Relaxed structures: In2GaAsSb2

Films of In2GaAsSb2 with (010) faces were cut to different thicknesses. Each has the bulk's composition, and bare surfaces. Indices refer to the conventional cell of the ordered crystal (Imm2). The in-plane lattice was held at the bulk's, and all atoms relaxed.

The (010) surface of In2GaAsSb2 (Imm2), 6.6 Å film, relaxed in r2SCAN (VASP):
6
Lattice="4.4212 0 0 0 6.2571 0 0 0 17.2325" pbc="T T F"
Sb 2.211 4.558 6.192
In 0 6.117 6.905
As 0 1.908 8.616
Ga 2.211 3.336 8.616
In 0 6.117 10.328
Sb 2.211 4.558 11.04

The (010) surface of In2GaAsSb2 (Imm2), 6.6 Å film, relaxed in PBEsol (VASP):
6
Lattice="4.4043 0 0 0 6.2254 0 0 0 17.2325" pbc="T T F"
Sb 2.202 4.523 6.189
In 0 6.084 6.927
As 0 1.907 8.616
Ga 2.202 3.337 8.616
In 0 6.084 10.305
Sb 2.202 4.523 11.043

The (010) surface of In2GaAsSb2 (Imm2), 13.3 Å film, relaxed in r2SCAN (VASP):
12
Lattice="4.4212 0 0 0 6.2571 0 0 0 23.8688" pbc="T T F"
Sb 2.211 4.511 6.188
In 0 5.972 7.062
Ga 2.211 3.145 8.483
As 0 1.821 8.624
In 0 0.188 10.744
Sb 2.211 4.698 10.666
In 2.211 3.316 13.125
Sb 0 1.569 13.203
As 2.211 4.949 15.245
Ga 0 0.017 15.386
In 2.211 2.844 16.807
Sb 0 1.383 17.681

The (010) surface of In2GaAsSb2 (Imm2), 19.9 Å film, relaxed in r2SCAN (VASP):
18
Lattice="4.4212 0 0 0 6.2571 0 0 0 30.5051" pbc="T T F"
Sb 2.211 4.478 6.188
In 0 5.941 7.055
Ga 2.211 3.116 8.486
As 0 1.793 8.609
In 0 0.143 10.708
Sb 2.211 4.656 10.679
Sb 0 1.551 13.151
In 2.211 3.277 13.153
As 2.211 4.899 15.253
Ga 0 6.197 15.253
Sb 0 1.551 17.355
In 2.211 3.277 17.353
In 0 0.143 19.797
Sb 2.211 4.656 19.826
As 0 1.793 21.896
Ga 2.211 3.116 22.019
In 0 5.941 23.45
Sb 2.211 4.478 24.317

The (010) surface of In2GaAsSb2 (Imm2), 19.9 Å film, relaxed in PBEsol (VASP):
18
Lattice="4.4043 0 0 0 6.2254 0 0 0 30.5051" pbc="T T F"
Sb 2.202 4.463 6.209
In 0 5.911 7.092
Ga 2.202 3.107 8.497
As 0 1.8 8.627
In 0 0.147 10.708
Sb 2.202 4.628 10.691
Sb 0 1.531 13.153
In 2.202 3.256 13.153
As 2.202 4.862 15.253
Ga 0 6.149 15.253
Sb 0 1.531 17.352
In 2.202 3.256 17.352
In 0 0.147 19.797
Sb 2.202 4.628 19.815
As 0 1.8 21.878
Ga 2.202 3.107 22.008
In 0 5.911 23.413
Sb 2.202 4.463 24.296
